Relaxed structures: MgZnSe2

In MgZnSe2, every Zn atom was replaced by Cu, Cd, Sn or Hg. Each began in the structure of MgZnSe2, and the atoms and the lattice relaxed within its symmetry.

MgZnSe2 (P-6m2), relaxed in LDA (GPAW):
{"group": "P-6m2", "cell": {"a": 4.297, "c": 5.584}, "sites": [["Mg", "1a", 0, 0, 0], ["Se", "1b", 0, 0, 0.5], ["Se", "1c", "1/3", "2/3", 0], ["Zn", "1d", "1/3", "2/3", 0.5]]}

MgCuSe2 (P-6m2), unstable to distortion according to a learned potential, relaxed in PBEsol (VASP):
{"group": "P-6m2", "cell": {"a": 4.349, "c": 5.296}, "sites": [["Cu", "1d", "1/3", "2/3", 0.5], ["Mg", "1a", 0, 0, 0], ["Se", "1b", 0, 0, 0.5], ["Se", "1c", "1/3", "2/3", 0]]}

MgCuSe2 (P-6m2), unstable to distortion according to a learned potential, relaxed in LDA (GPAW):
{"group": "P-6m2", "cell": {"a": 4.296, "c": 5.242}, "sites": [["Cu", "1d", "1/3", "2/3", 0.5], ["Mg", "1a", 0, 0, 0], ["Se", "1b", 0, 0, 0.5], ["Se", "1c", "1/3", "2/3", 0]]}

MgCuSe2 (P-6m2), unstable to distortion according to a learned potential, relaxed in r2SCAN (GPAW):
{"group": "P-6m2", "cell": {"a": 4.381, "c": 5.332}, "sites": [["Cu", "1d", "1/3", "2/3", 0.5], ["Mg", "1a", 0, 0, 0], ["Se", "1b", 0, 0, 0.5], ["Se", "1c", "1/3", "2/3", 0]]}

MgCdSe2 (P-6m2), unstable to distortion according to a learned potential, relaxed in PBEsol (VASP):
{"group": "P-6m2", "cell": {"a": 4.552, "c": 5.756}, "sites": [["Cd", "1d", "1/3", "2/3", 0.5], ["Mg", "1a", 0, 0, 0], ["Se", "1b", 0, 0, 0.5], ["Se", "1c", "1/3", "2/3", 0]]}

MgCdSe2 (P-6m2), unstable to distortion according to a learned potential, relaxed in LDA (GPAW):
{"group": "P-6m2", "cell": {"a": 4.491, "c": 5.685}, "sites": [["Cd", "1d", "1/3", "2/3", 0.5], ["Mg", "1a", 0, 0, 0], ["Se", "1b", 0, 0, 0.5], ["Se", "1c", "1/3", "2/3", 0]]}

MgSnSe2 (P-6m2), unstable to distortion according to a learned potential, relaxed in PBEsol (VASP):
{"group": "P-6m2", "cell": {"a": 4.808, "c": 5.752}, "sites": [["Mg", "1a", 0, 0, 0], ["Se", "1b", 0, 0, 0.5], ["Se", "1c", "1/3", "2/3", 0], ["Sn", "1d", "1/3", "2/3", 0.5]]}

MgSnSe2 (P-6m2), unstable to distortion according to a learned potential, relaxed in LDA (GPAW):
{"group": "P-6m2", "cell": {"a": 4.754, "c": 5.689}, "sites": [["Mg", "1a", 0, 0, 0], ["Se", "1b", 0, 0, 0.5], ["Se", "1c", "1/3", "2/3", 0], ["Sn", "1d", "1/3", "2/3", 0.5]]}

MgHgSe2 (P-6m2), unstable to distortion according to a learned potential, relaxed in PBEsol (VASP):
{"group": "P-6m2", "cell": {"a": 4.562, "c": 5.861}, "sites": [["Hg", "1d", "1/3", "2/3", 0.5], ["Mg", "1a", 0, 0, 0], ["Se", "1b", 0, 0, 0.5], ["Se", "1c", "1/3", "2/3", 0]]}

MgHgSe2 (P-6m2), unstable to distortion according to a learned potential, relaxed in LDA (GPAW):
{"group": "P-6m2", "cell": {"a": 4.517, "c": 5.784}, "sites": [["Hg", "1d", "1/3", "2/3", 0.5], ["Mg", "1a", 0, 0, 0], ["Se", "1b", 0, 0, 0.5], ["Se", "1c", "1/3", "2/3", 0]]}

MgSnSe2 (P-6m2), held on the lattice of MgZnSe2, relaxed in PBEsol (VASP):
{"group": "P-6m2", "cell": {"a": 4.354, "c": 5.65}, "sites": [["Mg", "1a", 0, 0, 0], ["Se", "1b", 0, 0, 0.5], ["Se", "1c", "1/3", "2/3", 0], ["Sn", "1d", "1/3", "2/3", 0.5]]}

MgSnSe2 (P-6m2), held on the lattice of MgZnSe2, relaxed in LDA (GPAW):
{"group": "P-6m2", "cell": {"a": 4.297, "c": 5.584}, "sites": [["Mg", "1a", 0, 0, 0], ["Se", "1b", 0, 0, 0.5], ["Se", "1c", "1/3", "2/3", 0], ["Sn", "1d", "1/3", "2/3", 0.5]]}
